Relaxed structures: ZrTiO4

Hydrostatic pressure was applied to ZrTiO4. The atoms and the lattice relaxed at each pressure.

ZrTiO4 (P21/m), at 2.5 GPa, relaxed in PBE (GPAW):
{"group": "P2_1/m", "cell": {"a": 5.311, "b": 3.408, "c": 7.425, "beta": 103.3}, "sites": [["O", "2e", 0.0602, 0.25, 0.3748], ["O", "2e", 0.0872, 0.25, 0.8942], ["O", "2e", 0.3883, 0.75, 0.1356], ["O", "2e", 0.4412, 0.75, 0.6362], ["Ti", "2e", 0.2211, 0.25, 0.1646], ["Zr", "2e", 0.2454, 0.25, 0.6689]]}

ZrTiO4 (P21/m), at 5 GPa, relaxed in PBE (GPAW):
{"group": "P2_1/m", "cell": {"a": 5.277, "b": 3.381, "c": 7.414, "beta": 103.36}, "sites": [["O", "2e", 0.0588, 0.25, 0.3749], ["O", "2e", 0.0835, 0.25, 0.893], ["O", "2e", 0.3909, 0.75, 0.1321], ["O", "2e", 0.4445, 0.75, 0.6348], ["Ti", "2e", 0.2203, 0.25, 0.1641], ["Zr", "2e", 0.2453, 0.25, 0.6688]]}

ZrTiO4 (P21/m), at 10 GPa, relaxed in PBE (GPAW):
{"group": "P2_1/m", "cell": {"a": 5.222, "b": 3.339, "c": 7.381, "beta": 103.42}, "sites": [["O", "2e", 0.0565, 0.25, 0.375], ["O", "2e", 0.0784, 0.25, 0.8913], ["O", "2e", 0.3948, 0.75, 0.127], ["O", "2e", 0.4496, 0.75, 0.6325], ["Ti", "2e", 0.2193, 0.25, 0.1633], ["Zr", "2e", 0.2456, 0.25, 0.6685]]}
